Relaxed structures: Hf2Te3Se

In a sheet of Hf2Te3Se, every Hf atom was replaced by Zr, Nb or Ta. Each began in the structure of Hf2Te3Se, and the atoms and the in-plane lattice relaxed within its symmetry.

A sheet of Zr2Te3Se, relaxed in PBE (GPAW):
6
Lattice="-5.889 3.4 0 -1.9585 -3.3923 0 0 0 16.6228" pbc="T T F"
Te -5.894 1.141 6.482
Te -1.949 1.125 6.511
Zr -3.955 0.022 8.349
Zr -5.863 3.385 8.336
Se -3.919 2.263 9.823
Te -1.969 -1.125 10.138

A sheet of Nb2Te3Se, relaxed in PBE (GPAW):
6
Lattice="-5.4084 3.1226 0 -1.8078 -3.1312 0 0 0 16.5721" pbc="T T F"
Te -5.418 1.041 6.399
Te -1.801 1.04 6.434
Nb -3.646 0.017 8.303
Nb -5.372 3.102 8.298
Se -3.592 2.074 9.893
Te -1.812 -1.041 10.166

A sheet of Ta2Te3Se, unstable to distortion according to a learned potential, relaxed in PBE (GPAW):
6
Lattice="-5.4493 3.1462 0 -1.8244 -3.1599 0 0 0 16.5721" pbc="T T F"
Te -5.462 1.047 6.417
Te -1.815 1.048 6.461
Ta -3.676 0.016 8.301
Ta -5.41 3.124 8.3
Se -3.621 2.091 9.875
Te -1.826 -1.053 10.137

A sheet of Nb2Te3Se, held on the lattice of Hf2Te3Se, relaxed in PBE (GPAW):
6
Lattice="-5.8555 3.3807 0 -1.9597 -3.3943 0 0 0 16.3681" pbc="T T F"
Te -5.858 1.119 6.244
Te -1.952 1.127 6.901
Nb -5.459 3.152 8.127
Nb -4.306 0.223 8.393
Te -1.977 -1.121 9.49
Se -3.882 2.241 9.95
